Relaxed structures: MoReS2Se2

In MoReS2Se2, every Re atom was replaced by Ta or W. Each began in the structure of MoReS2Se2, and the atoms and the lattice relaxed within its symmetry.

MoTaS2Se2 (P3m1), held on the lattice of MoReS2Se2, relaxed in PBE+D3(BJ) (VASP):
{"group": "P3m1", "cell": {"a": 3.185, "c": 12.418}, "sites": [["Mo", "1a", 0, 0, 0.261], ["S", "1a", 0, 0, 0.6111], ["S", "1c", "2/3", "1/3", 0.3845], ["Se", "1a", 0, 0, 0.8827], ["Se", "1c", "2/3", "1/3", 0.1222], ["Ta", "1c", "2/3", "1/3", 0.7386]]}
